Relaxed structures: H2CdO2

Biaxial strain was applied to H2CdO2 in the (001) plane. Positive strain is tensile. The atoms and the rest of the lattice relaxed, so that the only stress is the imposed one.

H2CdO2 (Cm), relaxed in BEEF-vdW (VASP):
{"group": "Cm", "cell": {"a": 6.768, "b": 10.522, "c": 3.522, "beta": 120.21}, "sites": [["Cd", "4b", 0.4596, 0.3481, 0.9301], ["H", "2a", 0.1341, 0.5, 0.928], ["H", "2a", 0.2403, 0, 0.7221], ["H", "4b", 0.4358, 0.1466, 0.4059], ["O", "2a", 0.0749, 0, 0.5592], ["O", "2a", 0.1536, 0.5, 0.6735], ["O", "4b", 0.3389, 0.2225, 0.3112]]}

H2CdO2 (Cm), +1% biaxial strain in the (001) plane, relaxed in r2SCAN (our DFT code):
{"group": "Cm", "cell": {"a": 6.64, "b": 10.327, "c": 3.419, "beta": 120.95}, "sites": [["Cd", "4b", 0.0412, 0.1519, 0.0706], ["H", "2a", 0.2582, 0.5, 0.2705], ["H", "2a", 0.3669, 0, 0.069], ["H", "4b", 0.0605, 0.3566, 0.5896], ["O", "2a", 0.3524, 0, 0.3365], ["O", "2a", 0.4276, 0.5, 0.446], ["O", "4b", 0.16, 0.2792, 0.6903]]}

H2CdO2 (Cm), +1% biaxial strain in the (001) plane, relaxed in PBEsol (our DFT code):
{"group": "Cm", "cell": {"a": 6.623, "b": 10.155, "c": 3.415, "beta": 120.9}, "sites": [["Cd", "4b", 0.0408, 0.1547, 0.0728], ["H", "2a", 0.2649, 0.5, 0.2845], ["H", "2a", 0.3624, 0, 0.0545], ["H", "4b", 0.0543, 0.3633, 0.581], ["O", "2a", 0.3614, 0, 0.3403], ["O", "2a", 0.4368, 0.5, 0.4581], ["O", "4b", 0.1563, 0.2828, 0.6889]]}

H2CdO2 (Cm), +1% biaxial strain in the (001) plane, relaxed in BEEF-vdW (VASP):
{"group": "Cm", "cell": {"a": 6.826, "b": 10.626, "c": 3.515, "beta": 120.91}, "sites": [["Cd", "4b", 0.0404, 0.1507, 0.0134], ["H", "2a", 0.2578, 0.5, 0.2529], ["H", "2a", 0.366, 0, 0.6497], ["H", "4b", 0.0653, 0.3507, 0.5353], ["O", "2a", 0.3449, 0, 0.3549], ["O", "2a", 0.4231, 0.5, 0.4105], ["O", "4b", 0.1627, 0.2759, 0.6344]]}

H2CdO2 (Cm), +2% biaxial strain in the (001) plane, relaxed in r2SCAN (our DFT code):
{"group": "Cm", "cell": {"a": 6.564, "b": 10.429, "c": 3.41, "beta": 119.89}, "sites": [["Cd", "4b", 0.4588, 0.3493, 0.9851], ["H", "2a", 0.1319, 0.5, 0.3461], ["H", "2a", 0.244, 0, 0.7381], ["H", "4b", 0.4389, 0.1461, 0.4694], ["O", "2a", 0.0745, 0, 0.5881], ["O", "2a", 0.1482, 0.5, 0.6443], ["O", "4b", 0.3387, 0.2224, 0.3701]]}

H2CdO2 (Cm), +2% biaxial strain in the (001) plane, relaxed in PBEsol (our DFT code):
{"group": "Cm", "cell": {"a": 6.558, "b": 10.255, "c": 3.405, "beta": 119.99}, "sites": [["Cd", "4b", 0.041, 0.1536, 0.0118], ["H", "2a", 0.2633, 0.5, 0.2614], ["H", "2a", 0.3629, 0, 0.6606], ["H", "4b", 0.0549, 0.361, 0.5262], ["O", "2a", 0.361, 0, 0.3712], ["O", "2a", 0.4352, 0.5, 0.4183], ["O", "4b", 0.1572, 0.2815, 0.6234]]}

H2CdO2 (Cm), +2% biaxial strain in the (001) plane, relaxed in BEEF-vdW (VASP):
{"group": "Cm", "cell": {"a": 6.763, "b": 10.732, "c": 3.508, "beta": 119.89}, "sites": [["Cd", "4b", 0.4596, 0.3503, 0.9842], ["H", "2a", 0.134, 0.5, 0.3608], ["H", "2a", 0.2442, 0, 0.7358], ["H", "4b", 0.4336, 0.1521, 0.4635], ["O", "2a", 0.0791, 0, 0.5883], ["O", "2a", 0.1568, 0.5, 0.6565], ["O", "4b", 0.3356, 0.2258, 0.3645]]}

H2CdO2 (Cm), +3% biaxial strain in the (001) plane, relaxed in r2SCAN (our DFT code) (doubtful: two programs disagree under PBEsol):
{"group": "Cm", "cell": {"a": 6.481, "b": 10.532, "c": 3.401, "beta": 118.74}, "sites": [["Cd", "4b", 0.459, 0.3505, 0.9822], ["H", "2a", 0.13, 0.5, 0.357], ["H", "2a", 0.2469, 0, 0.7223], ["H", "4b", 0.4383, 0.1491, 0.47], ["O", "2a", 0.0772, 0, 0.5855], ["O", "2a", 0.1486, 0.5, 0.6569], ["O", "4b", 0.3371, 0.2241, 0.3698]]}

H2CdO2 (Cm), +3% biaxial strain in the (001) plane, relaxed in PBEsol (our DFT code) (doubtful: two programs disagree under PBEsol):
{"group": "Cm", "cell": {"a": 6.477, "b": 10.356, "c": 3.396, "beta": 118.85}, "sites": [["Cd", "4b", 0.459, 0.3476, 0.9853], ["H", "2a", 0.1358, 0.5, 0.3489], ["H", "2a", 0.2391, 0, 0.7221], ["H", "4b", 0.4444, 0.1416, 0.4753], ["O", "2a", 0.067, 0, 0.5792], ["O", "2a", 0.1393, 0.5, 0.6405], ["O", "4b", 0.3417, 0.22, 0.377]]}

H2CdO2 (Cm), +3% biaxial strain in the (001) plane, relaxed in BEEF-vdW (VASP):
{"group": "Cm", "cell": {"a": 6.7, "b": 10.837, "c": 3.5, "beta": 118.87}, "sites": [["Cd", "4b", 0.4597, 0.3515, 0.9819], ["H", "2a", 0.1338, 0.5, 0.3713], ["H", "2a", 0.2465, 0, 0.7248], ["H", "4b", 0.4323, 0.1551, 0.462], ["O", "2a", 0.0816, 0, 0.5872], ["O", "2a", 0.1585, 0.5, 0.6682], ["O", "4b", 0.3335, 0.2276, 0.3632]]}

H2CdO2 (Cm), +3% biaxial strain in the (001) plane, other dimensions held, relaxed in r2SCAN (our DFT code):
{"group": "Cm", "cell": {"a": 6.767, "b": 10.532, "c": 3.454, "beta": 120.64}, "sites": [["Cd", "4b", 0.0401, 0.1503, 0.0131], ["H", "2a", 0.2595, 0.5, 0.2528], ["H", "2a", 0.3618, 0, 0.648], ["H", "4b", 0.0662, 0.3502, 0.5367], ["O", "2a", 0.34, 0, 0.3485], ["O", "2a", 0.4253, 0.5, 0.4117], ["O", "4b", 0.1647, 0.2752, 0.6368]]}

H2CdO2 (Cm), +3% biaxial strain in the (001) plane, other dimensions held, relaxed in PBEsol (our DFT code):
{"group": "Cm", "cell": {"a": 6.754, "b": 10.356, "c": 3.449, "beta": 120.69}, "sites": [["Cd", "4b", 0.4599, 0.3471, 0.9308], ["H", "2a", 0.1406, 0.5, 0.9368], ["H", "2a", 0.2332, 0, 0.7204], ["H", "4b", 0.4412, 0.1428, 0.413], ["O", "2a", 0.065, 0, 0.549], ["O", "2a", 0.1496, 0.5, 0.6623], ["O", "4b", 0.3405, 0.2207, 0.3106]]}

H2CdO2 (Cm), +3% biaxial strain in the (001) plane, other dimensions held, relaxed in BEEF-vdW (VASP):
{"group": "Cm", "cell": {"a": 6.936, "b": 10.837, "c": 3.55, "beta": 120.45}, "sites": [["Cd", "4b", 0.4603, 0.3508, 0.986], ["H", "2a", 0.1404, 0.5, 0.3676], ["H", "2a", 0.2421, 0, 0.74], ["H", "4b", 0.4281, 0.1556, 0.4581], ["O", "2a", 0.0801, 0, 0.5871], ["O", "2a", 0.168, 0.5, 0.6643], ["O", "4b", 0.3321, 0.2284, 0.3593]]}
